Computed properties of Nb2Mo4IrPt (Pm)

The starting structure is that of Mo3Pt (Pm-3n), with 1/2 of the Pt replaced by Ir and 1/3 of the Mo replaced by Nb in one ordered arrangement.

How was it computed?
We optimised the atoms and lattice with plane-wave LDA, keeping the symmetry. For comparison we relaxed it with the machine-learned potential PET-OMAD-S and r2SCAN.

Computing times, on virtual CPUs of a shared Intel Xeon (Granite Rapids) server
Method | k-points | Work | Runs | Total CPU time
LDA | 7×7×7 | 6 cells of 8 atoms, relaxed, some with phonons and elastic constants | 125 | 2.8 h
r2SCAN | 7×7×7 | 6 cells of 8 atoms, relaxed | 30 | 2.5 h
PET-OMAD-S | n/a | 6 cells of 8 atoms, relaxed, some with phonons and elastic constants | 121 | 0.9 min
This crystal was computed as one of a series. A total includes any relaxation, mostly from another method's geometry, and further runs for band edges, spin states, other properties or references, whose cells and meshes can differ.

The density of states is a broadened average over interpolated bands, and can be 20% or more from the value at the Fermi level itself. The k-mesh alone can make changes of about 3% in the density of states, so its trend here is hardly resolved.

Where are the atoms?
Monoclinic, Pm (No. 6), with a = 4.979 Å, b = 4.966 Å, c = 4.991 Å, β = 90.3°
Nb 1a (0.506, 0, 0.751), 1b (0.248, 1/2, 0.006)
Mo 2c (0.993, 0.246, 0.492), 1a (0.507, 0, 0.246), 1b (0.751, 1/2, 0.010)
Ir 1a (0.008, 0, 0.993)
Pt 1b (0.494, 1/2, 0.509)

What does the calculation predict?
Property | LDA | PET-OMAD-S | r2SCAN
Formation energy (eV/atom) | −0.225 | −0.216 | −0.235
Volume per atom (Å³) | 15.42 | 15.69 | 16.00
Bulk modulus (GPa) | 283 | 249 | n/a
Density of states at E_F (states/eV per atom) | 1.13 | n/a | 1.02
Shear modulus (GPa) | 102 | 90 | n/a
Debye temperature from elasticity (K) | 378 | 357 | n/a
Highest phonon at Γ (cm⁻¹) | 308 | 278 | n/a

It has no band gap in LDA.

What is known of its stability?
At 0 K, LDA finds no imaginary vibration at the zone centre.